La3Ac (Pm-3m)

This crystal was derived from Ac (Fm-3m) by replacing 75% of the Ac by La in an ordered pattern.

r2SCAN: meta-GGA DFT (our DFT code), gave the structure
PBEsol: plane-wave DFT (our DFT code), relaxed for itself
PET-OMat-S: machine-learned potential, relaxed for itself

Computing times, on virtual CPUs of a shared Intel Xeon (Granite Rapids) server
Method | k-points | One run
r2SCAN (our DFT code) | 7×7×7 | 46 s on 1 CPU
r2SCAN (VASP) | 7×7×7 | not given
PBEsol (our DFT code) | 7×7×7 | 33 s on 1 CPU
PET-OMat-S | n/a | under 1 s on 1 CPU
One run is the wall time to compute the 4-atom cell from scratch, at fixed geometry with those k-points, plus any analysis of its bands, orbitals and charges, which differs between methods.

r2SCAN: This metal's shear constants change too much with the k-mesh or smearing to give. The density of states is a broadened average over interpolated bands, and can be 20% or more from the value at the Fermi level itself.

The crystal is cubic (Pm-3m). Its primitive cell in POSCAR format:
La3Ac
1.0
0 -5.3891 0
0 0 5.3891
-5.3891 0 0
La Ac
3 1
Direct
0 0 0
0 0.5 0.5
0.5 0 0.5
0.5 0.5 0

At 0 K, PBEsol finds no imaginary vibration at the zone centre, though PET-OMat-S finds a vibration that is very soft or unstable. Its r2SCAN energy of mixing from Ac and La in the Fm-3m structure is +5 meV/atom.

Property | r2SCAN | PBEsol | PET-OMat-S
Formation energy (eV/atom) | 0.015 | 0.010 | 0.009
Volume per atom (Å³) | 39.13 | 35.75 | 38.87
Bulk modulus (GPa) | 23 | 26 | 21
Density of states within 0.4 eV of E_F (states/eV per atom) | 1.62 | 1.65 | n/a

It has no band gap in r2SCAN, and the states at the Fermi level are mainly La d.